Crystal record: Mn4Sb2O9 (Pbam)

The starting structure is that of Bi2Fe4O9 (Pbam), with Fe replaced by Mn, and Bi replaced by Sb.

Method
VASP relaxed the atoms and the lattice in PBE+U, with PBE PAW potentials (O, Mn_pv, Sb), a 520 eV cutoff, Gaussian smearing of 0.05 eV, U = 3.9 eV on Mn d and 3×3×4 k-points along the computed cell's own vectors. r2SCAN was run once at that geometry, with no U, from the same starting spins. The spins are collinear and spin–orbit coupling is left out, so no moment has an orbital part. An atom's moment is the part within a sphere round it, so the atoms' moments needn't add up to the cell's. In a test, such moments on V to Ni lay typically 0.2 to 0.4 μB from measured ordered moments. In a test, a search of spin orders like the one below ended with antiparallel spins for three in four known antiferromagnets, and with parallel ones for seven in eight ferromagnets.

Computing times, on virtual CPUs of a shared Intel Xeon server
Method | k-points | Work | Runs | Total CPU time
PBE+U (VASP) | 3×3×4 | 1 cell of 30 atoms, relaxed | 7 | 5.5 h
r2SCAN (VASP) | 3×3×4 | 1 cell of 30 atoms, fixed geometry | 1 | 73 min
A total includes any relaxation, mostly from another method's geometry, and further runs for band edges, spin states, other properties or references, whose cells and meshes can differ.

A machine-learned potential finds that the relaxed structure, once disturbed, distorts and gains about 8 meV per atom or more. In a metal, r2SCAN tends to overstate moments. The PBE+U formation energy is against the pure elements, each relaxed by the same method but with no U on Mn. It includes the fitted corrections of Wang et al. (2021) that the Materials Project uses: −0.687 eV for each O and −1.668 eV for each Mn. In a test on known compounds, such values lay typically 0.05 eV per atom from measured enthalpies, and over 0.18 in one case of ten. It doesn't show whether the crystal is stable against other compounds.

Structure
The crystal is orthorhombic (Pbam). Its 30-atom cell in extended XYZ format, in Å:
30
Lattice="7.9933 0 0 0 8.4479 0 0 0 6.1878" pbc="T T T"
O 3.997 4.224 3.094
O 0 0 3.094
O 6.806 2.665 1.457
O 1.187 5.783 1.457
O 2.81 1.559 4.731
O 5.183 6.889 4.731
O 1.187 5.783 4.731
O 6.806 2.665 4.731
O 5.183 6.889 1.457
O 2.81 1.559 1.457
O 4.948 0.857 3.094
O 3.046 7.591 3.094
O 0.951 3.367 3.094
O 7.042 5.081 3.094
O 5.147 0.757 0
O 2.846 7.691 0
O 1.15 3.467 0
O 6.843 4.981 0
Mn 0 4.224 1.559
Mn 3.997 0 4.629
Mn 0 4.224 4.629
Mn 3.997 0 1.559
Mn 6.815 1.446 3.094
Mn 1.179 7.002 3.094
Mn 2.818 2.778 3.094
Mn 5.175 5.67 3.094
Sb 5.419 2.819 0
Sb 2.575 5.628 0
Sb 1.422 1.404 0
Sb 6.571 7.043 0

Spin moments in μB, in the same order of atoms:
PBE+U: −0.13 −0.13 −0.04 −0.04 −0.04 −0.04 −0.04 −0.04 −0.04 −0.04 −0.16 −0.16 −0.16 −0.16 −0.05 −0.05 −0.05 −0.05 3.78 3.78 3.78 3.78 4.25 4.25 4.25 4.25 0.04 0.04 0.04 0.04
r2SCAN: −0.01 −0.01 0.01 0.01 0.01 0.01 0.01 0.01 0.01 0.01 −0.06 −0.06 −0.06 −0.06 0.00 0.00 0.00 0.00 3.59 3.59 3.59 3.59 4.07 4.07 4.07 4.07 0.04 0.04 0.04 0.04

Results
Property | Method and value
Net spin moment of the 30-atom cell | PBE+U gives 32.00 μB, r2SCAN gives 32.03 μB
Formation energy | PBE+U gives −1.843 eV/atom
Volume | PBE+U gives 13.93 Å³ per atom

In PBE+U the state given has parallel spins, and no gap or one of under 0.1 eV. Its spins started with sizes of 5 μB on Mn. The crystal was first relaxed from a start with parallel spins, and two other patterns of signs were then tried at that geometry. The first state is the one given. The nearest other had antiparallel spins that don't cancel, with a net moment of 22.72 μB for this cell, and lay 72 meV per atom of Mn above it. An order that wasn't tried may lie lower. The relaxation kept the symmetry of the atoms and their starting spins. Any distortions of under 0.02 Å were then averaged out.